Orthorhombic CuNb from first principles

CuNb was derived from CuZr (P21/m) by replacing Zr by Nb.

The geometry is from PBEsol (VASP, 500 eV cutoff) under symmetry constraints. Values from the machine-learned potential PET-MAD-S 1.6 follow a separate relaxation.

Computing times, on virtual CPUs of a shared server
Method | k-points | One run
PBEsol (VASP) | 12×9×12 | 2.6 min on 1 CPU
PET-MAD-S 1.6 | n/a | under 1 s on 1 CPU
One run is the wall time to compute the 4-atom cell from scratch, at fixed geometry with those k-points, plus any analysis of its bands, orbitals and charges, which differs between methods.

The cell's proportions changed by 28% as it relaxed. The density of states is a broadened average over interpolated bands, and can be 20% or more from the value at the Fermi level itself. In a related crystal, the mean Fermi velocity still moved on a denser k-mesh. The Fermi velocity is from interpolated bands, which at times puts it 10 to 20% too low.

Property | PBEsol | PET-MAD-S 1.6
Formation energy (eV/atom) | 0.066 | 0.066
Volume per atom (Å³) | 14.51 | 14.82
Bulk modulus (GPa) | n/a | 165
Density of states at E_F (states/eV per atom) | 0.79 | n/a
Mean Fermi velocity (10⁵ m/s) | 3.4 | n/a

It has no band gap in PBEsol, and the states at the Fermi level are mainly Nb d.

At 0 K, PET-MAD-S 1.6 finds no imaginary vibration in a supercell of 64 atoms. In PBEsol it is unstable against its elements.

data_CuNb
_symmetry_space_group_name_H-M 'Cmcm'
_symmetry_Int_Tables_number 63
_cell_length_a 2.591
_cell_length_b 10.497
_cell_length_c 4.268
_cell_angle_alpha 90
_cell_angle_beta 90
_cell_angle_gamma 90
loop_
_atom_site_label
_atom_site_fract_x
_atom_site_fract_y
_atom_site_fract_z
Cu1 0 0.5631 0.25
Nb1 0 0.1689 0.75